Relaxed structures: Pd12AuSn3

In Pd12AuSn3, one Pd atom in 24 (site 2 of 5) was replaced by Co or Pt. All runs used one cell of 32 atoms, in which the atoms and the lattice relaxed.

Co substituting for Pd (site 2 of 5) in Pd12AuSn3 (P4/mmm), 1 in 24, spin-polarized, relaxed in r2SCAN:
{"group": "I4/mmm", "cell": {"a": 5.657, "c": 31.676}, "sites": [["Au", "4d", 0, 0.5, 0.25], ["Co", "2a", 0, 0, 0], ["Pd", "2b", 0, 0, 0.5], ["Pd", "4e", 0, 0, 0.1233], ["Pd", "4e", 0, 0, 0.2501], ["Pd", "4e", 0, 0, 0.3766], ["Pd", "16m", 0.2474, 0.2474, 0.0608], ["Pd", "16m", 0.2497, 0.2497, 0.1868], ["Sn", "4c", 0, 0.5, 0], ["Sn", "8g", 0, 0.5, 0.127]]}

Co substituting for Pd (site 2 of 5) in Pd12AuSn3 (P4/mmm), 1 in 24, spin-polarized, relaxed in PBEsol:
{"group": "I4/mmm", "cell": {"a": 5.602, "c": 31.511}, "sites": [["Au", "4d", 0, 0.5, 0.25], ["Co", "2a", 0, 0, 0], ["Pd", "2b", 0, 0, 0.5], ["Pd", "4e", 0, 0, 0.1239], ["Pd", "4e", 0, 0, 0.2501], ["Pd", "4e", 0, 0, 0.3762], ["Pd", "16m", 0.2475, 0.2475, 0.0612], ["Pd", "16m", 0.2498, 0.2498, 0.1873], ["Sn", "4c", 0, 0.5, 0], ["Sn", "8g", 0, 0.5, 0.1265]]}

Pt substituting for Pd (site 2 of 5) in Pd12AuSn3 (P4/mmm), 1 in 24, relaxed in r2SCAN:
{"group": "I4/mmm", "cell": {"a": 5.657, "c": 31.834}, "sites": [["Au", "4d", 0, 0.5, 0.25], ["Pd", "2b", 0, 0, 0.5], ["Pd", "4e", 0, 0, 0.1251], ["Pd", "4e", 0, 0, 0.25], ["Pd", "4e", 0, 0, 0.3754], ["Pd", "16m", 0.2497, 0.2497, 0.0631], ["Pd", "16m", 0.2499, 0.2499, 0.3127], ["Pt", "2a", 0, 0, 0], ["Sn", "4c", 0, 0.5, 0], ["Sn", "8g", 0, 0.5, 0.1271]]}

Pt substituting for Pd (site 2 of 5) in Pd12AuSn3 (P4/mmm), 1 in 24, relaxed in PBEsol:
{"group": "I4/mmm", "cell": {"a": 5.614, "c": 31.612}, "sites": [["Au", "4d", 0, 0.5, 0.25], ["Pd", "2b", 0, 0, 0.5], ["Pd", "4e", 0, 0, 0.1252], ["Pd", "4e", 0, 0, 0.25], ["Pd", "4e", 0, 0, 0.3752], ["Pd", "16m", 0.2497, 0.2497, 0.0631], ["Pd", "16m", 0.25, 0.25, 0.3123], ["Pt", "2a", 0, 0, 0], ["Sn", "4c", 0, 0.5, 0], ["Sn", "8g", 0, 0.5, 0.1271]]}
